Relaxed structures: GdCoSi3

In GdCoSi3, a fraction x of the Si atoms was replaced by Ge. Every composition used one cell of 10 atoms with 6 of these sites, and the atoms and the lattice relaxed.

GdCoSi3 (Fmm2), spin-polarized, relaxed in HISS:
{"group": "Fmm2", "cell": {"a": 5.68, "b": 5.69, "c": 9.441}, "sites": [["Co", "4a", 0, 0, 0.6595], ["Gd", "4a", 0, 0, 0.0006], ["Si", "4a", 0, 0, 0.4282], ["Si", "8b", 0.25, 0.25, 0.2583]]}

Gd2Co2Si5Ge (Amm2), spin-polarized, relaxed in HISS:
{"group": "Amm2", "cell": {"a": 5.724, "b": 5.713, "c": 9.507}, "sites": [["Co", "2a", 0, 0, 0.665], ["Co", "2b", 0.5, 0, 0.1603], ["Gd", "2a", 0, 0, 0.0013], ["Gd", "2b", 0.5, 0, 0.498], ["Ge", "2a", 0, 0, 0.4279], ["Si", "2b", 0.5, 0, 0.9295], ["Si", "8f", 0.2564, 0.2442, 0.7569]]}

Gd2Co2Si3Ge3 (C2), spin-polarized, relaxed in r2SCAN:
{"group": "C2", "cell": {"a": 5.898, "b": 9.551, "c": 5.906, "beta": 90.53}, "sites": [["Co", "4c", 0.2446, 0.093, 0.7446], ["Gd", "4c", 0.2479, 0.2503, 0.2505], ["Ge", "2a", 0, 0.491, 0], ["Ge", "2a", 0, 0.9901, 0], ["Ge", "2b", 0, 0.4905, 0.5], ["Si", "2b", 0, 0.9908, 0.5], ["Si", "4c", 0.2461, 0.8207, 0.2541]]}

Gd2Co2Si3Ge3 (C2), spin-polarized, relaxed in HISS:
{"group": "C2", "cell": {"a": 5.847, "b": 9.467, "c": 5.86, "beta": 90.64}, "sites": [["Co", "4c", 0.2447, 0.0922, 0.7447], ["Gd", "4c", 0.2485, 0.2507, 0.2505], ["Ge", "2a", 0, 0.4916, 0], ["Ge", "2a", 0, 0.9911, 0], ["Ge", "2b", 0, 0.4915, 0.5], ["Si", "2b", 0, 0.9919, 0.5], ["Si", "4c", 0.2468, 0.8193, 0.2536]]}

Gd2Co2Si3Ge3 (C2), spin-polarized, relaxed in HSE06:
{"group": "C2", "cell": {"a": 5.878, "b": 9.528, "c": 5.889, "beta": 90.6}, "sites": [["Co", "4c", 0.2445, 0.0922, 0.7446], ["Gd", "4c", 0.2482, 0.2508, 0.2506], ["Ge", "2a", 0, 0.4918, 0], ["Ge", "2a", 0, 0.991, 0], ["Ge", "2b", 0, 0.4914, 0.5], ["Si", "2b", 0, 0.9916, 0.5], ["Si", "4c", 0.2466, 0.8193, 0.2537]]}

Gd2Co2SiGe5 (Amm2), spin-polarized, relaxed in HISS:
{"group": "Amm2", "cell": {"a": 5.943, "b": 5.93, "c": 9.565}, "sites": [["Co", "2a", 0, 0, 0.6639], ["Co", "2b", 0.5, 0, 0.1573], ["Gd", "2a", 0, 0, 0.9982], ["Gd", "2b", 0.5, 0, 0.4962], ["Ge", "2a", 0, 0, 0.4321], ["Ge", "8f", 0.2544, 0.247, 0.7573], ["Si", "2b", 0.5, 0, 0.9327]]}

GdCoGe3 (Fmm2), spin-polarized, relaxed in PBEsol:
{"group": "Fmm2", "cell": {"a": 5.964, "b": 5.967, "c": 9.7}, "sites": [["Co", "4a", 0, 0, 0.6626], ["Gd", "4a", 0, 0, 0.9966], ["Ge", "4a", 0, 0, 0.4326], ["Ge", "8b", 0.25, 0.25, 0.2565]]}

GdCoGe3 (Fmm2), spin-polarized, relaxed in r2SCAN:
{"group": "Fmm2", "cell": {"a": 6.008, "b": 6.012, "c": 9.752}, "sites": [["Co", "4a", 0, 0, 0.6632], ["Gd", "4a", 0, 0, 0.9953], ["Ge", "4a", 0, 0, 0.4331], ["Ge", "8b", 0.25, 0.25, 0.2566]]}

GdCoGe3 (Fmm2), spin-polarized, relaxed in HISS:
{"group": "Fmm2", "cell": {"a": 5.963, "b": 5.972, "c": 9.649}, "sites": [["Co", "4a", 0, 0, 0.6642], ["Gd", "4a", 0, 0, 0.9954], ["Ge", "4a", 0, 0, 0.4333], ["Ge", "8b", 0.25, 0.25, 0.2559]]}

GdCoGe3 (Fmm2), spin-polarized, relaxed in HSE06:
{"group": "Fmm2", "cell": {"a": 5.994, "b": 6.0, "c": 9.717}, "sites": [["Co", "4a", 0, 0, 0.6639], ["Gd", "4a", 0, 0, 0.9955], ["Ge", "4a", 0, 0, 0.4335], ["Ge", "8b", 0.25, 0.25, 0.256]]}
